Crystal record: Hf2MoMnAl2 (Amm2)

The starting structure is that of HfMnAl (Amm2), with half of the Mn replaced by Mo in one ordered arrangement.

Method
We optimised the atoms and lattice with plane-wave PBE in VASP, keeping the symmetry. For comparison we relaxed it with the machine-learned potential PET-OMat-S.

Computing times, on virtual CPUs of a shared server
Method | k-points | One run
PBE (VASP) | 4×7×7 | 3.3 min on 16 CPUs
PET-OMat-S | n/a | under 1 s on 1 CPU
One run is the wall time to compute the 12-atom cell from scratch, at fixed geometry with those k-points, plus any analysis of its bands, orbitals and charges, which differs between methods.

The density of states is a broadened average over interpolated bands, and can be 20% or more from the value at the Fermi level itself. The formation energy's elemental references include antiferromagnetic fcc Mn. The spins were started parallel, and another order may lie lower. The k-mesh alone can make changes of about 3% in the density of states, so its trend here is hardly resolved.

Properties
Formation energy (eV/atom): PBE gives −0.345, PET-OMat-S gives −0.339
Spin moment per atom (μB): PBE gives 0.20
Volume per atom (Å³): PBE gives 16.77, PET-OMat-S gives 16.68
Bulk modulus (GPa): PET-OMat-S gives 138
Density of states within 0.4 eV of E_F (states/eV per atom): PBE gives 0.83

It has no band gap in PBE, and the states at the Fermi level are mainly Hf d and Mn d.

Stability
At 0 K, PET-OMat-S finds no imaginary vibration in a supercell of 48 atoms.

Structure
The crystal is orthorhombic (Amm2). Its primitive cell in extended XYZ format, in Å:
12
Lattice="0 8.6121 0 4.4533 0 2.6236 4.4533 0 -2.6236" pbc="T T T"
Al 0.01 2.143 0
Al 0.01 6.47 0
Al 3.65 0 1.276
Al 3.65 0 -1.276
Mn 1.479 0 0
Mn 7.425 4.306 0
Mo 5.257 4.306 -1.27
Mo 5.257 4.306 1.27
Hf 5.933 1.613 0
Hf 2.965 2.736 0
Hf 2.965 5.876 0
Hf 5.933 6.999 0